Sb4S3Te3 (Immm)

The starting structure is that of Sb2Te3 (Immm), with half of the Te replaced by S in one ordered arrangement.

Structure relaxed by LDA in the program VASP. Relaxed separately: the machine-learned potential PET-OMat-S.

Computing times, on virtual CPUs of a shared server
Method | k-points | One run
LDA (VASP) | 8×8×8 | 3 min on 1 CPU
PET-OMat-S | n/a | under 1 s on 1 CPU
One run is the wall time to compute the 10-atom cell from scratch, at fixed geometry with those k-points, plus any analysis of its bands, orbitals and charges, which differs between methods.

A machine-learned potential finds that this structure, once disturbed, distorts and gains at least 183 meV per atom. The density of states is a broadened average over interpolated bands, and can be 20% or more from the value at the Fermi level itself. The formation energy's elemental references include the S8 molecule.

Formation energy (eV/atom): LDA gives 0.005, PET-OMat-S gives 0.101
Volume per atom (Å³): LDA gives 25.61, PET-OMat-S gives 28.49
Density of states at E_F (states/eV per atom): LDA gives 0.60

It has no band gap in LDA, and the states at the Fermi level are mainly Sb p and Te p. SCAN in the program VASP has no result, as it relaxes the crystal to another structure.

At 0 K, PET-OMat-S finds it unstable, with imaginary vibration at the zone centre (down to 101i cm⁻¹).

The crystal is orthorhombic, Immm (No. 71), with a = 3.802 Å, b = 5.928 Å, c = 22.730 Å. Its sites are S 4i (0, 0, 0.1047), 2c (0, 0, 1/2); Sb 4j (0, 1/2, 0.0931), 4j (1/2, 0, 0.1884); Te 4i (0, 0, 0.3030), 2b (1/2, 0, 0).